Relaxed structures: Lu2Sc3N5

Films of Lu2Sc3N5 with (010) faces were cut to different thicknesses. Each has the bulk's composition, and bare surfaces. The in-plane lattice was held at the bulk's, and all atoms relaxed.

The (010) surface of Lu2Sc3N5 (Immm), 4.6 Å film, relaxed in PBE (Quantum ESPRESSO):
20
Lattice="16.274 0 0 0 3.2549 0 0 0 15.3113" pbc="T T F"
N 0 0 6.432
Lu 1.676 1.627 6.407
Lu 14.598 1.627 6.407
N 3.338 0 6.543
N 12.936 0 6.543
Sc 4.939 1.627 6.65
Sc 11.335 1.627 6.65
N 6.533 0 6.708
N 9.741 0 6.708
Sc 8.137 1.627 6.741
Sc 0 0 8.57
N 1.604 1.627 8.603
N 14.67 1.627 8.603
Sc 3.198 0 8.662
Sc 13.076 0 8.662
N 4.799 1.627 8.768
N 11.475 1.627 8.768
Lu 6.461 0 8.905
Lu 9.813 0 8.905
N 8.137 1.627 8.879

The (010) surface of Lu2Sc3N5 (Immm), 6.9 Å film, relaxed in PBE (Quantum ESPRESSO):
30
Lattice="16.274 0 0 0 3.2549 0 0 0 17.6227" pbc="T T F"
N 6.529 0 6.542
N 9.745 0 6.542
N 0 0 6.593
N 3.334 0 6.594
N 12.94 0 6.594
Lu 1.661 1.627 6.565
Sc 4.909 1.627 6.599
Sc 8.137 1.627 6.561
Sc 11.365 1.627 6.599
Lu 14.613 1.627 6.565
Sc 0 0 8.811
Sc 3.283 0 8.811
Lu 6.513 0 8.811
Lu 9.761 0 8.811
Sc 12.991 0 8.811
N 1.637 1.627 8.811
N 4.855 1.627 8.811
N 8.137 1.627 8.811
N 11.419 1.627 8.811
N 14.637 1.627 8.811
N 0 0 11.03
N 3.334 0 11.028
N 12.94 0 11.028
Sc 4.909 1.627 11.024
Sc 11.365 1.627 11.024
N 6.529 0 11.081
N 9.745 0 11.081
Lu 1.661 1.627 11.058
Sc 8.137 1.627 11.062
Lu 14.613 1.627 11.058

The (010) surface of Lu2Sc3N5 (Immm), 9.2 Å film, relaxed in PBE (Quantum ESPRESSO):
40
Lattice="16.274 0 0 0 3.2549 0 0 0 19.934" pbc="T T F"
N 0 0 6.543
Lu 1.676 1.627 6.509
Lu 14.598 1.627 6.509
N 3.342 0 6.59
N 6.532 0 6.601
N 9.742 0 6.601
N 12.932 0 6.59
Sc 4.934 1.627 6.625
Sc 8.137 1.627 6.632
Sc 11.34 1.627 6.625
Sc 0 0 8.728
N 1.629 1.627 8.738
N 14.645 1.627 8.738
Sc 3.28 0 8.783
Sc 12.994 0 8.783
N 4.841 1.627 8.824
N 11.433 1.627 8.824
Lu 6.505 0 8.882
Lu 9.769 0 8.882
N 8.137 1.627 8.861
N 0 0 11.073
N 3.296 0 11.11
N 12.978 0 11.11
Lu 1.632 1.627 11.052
Lu 14.642 1.627 11.052
N 6.508 0 11.196
N 9.766 0 11.196
Sc 4.857 1.627 11.151
Sc 8.137 1.627 11.206
Sc 11.417 1.627 11.151
Sc 0 0 13.302
Sc 3.203 0 13.309
Sc 13.071 0 13.309
N 1.605 1.627 13.333
N 4.795 1.627 13.344
N 11.479 1.627 13.344
N 14.669 1.627 13.333
Lu 6.461 0 13.425
Lu 9.813 0 13.425
N 8.137 1.627 13.391
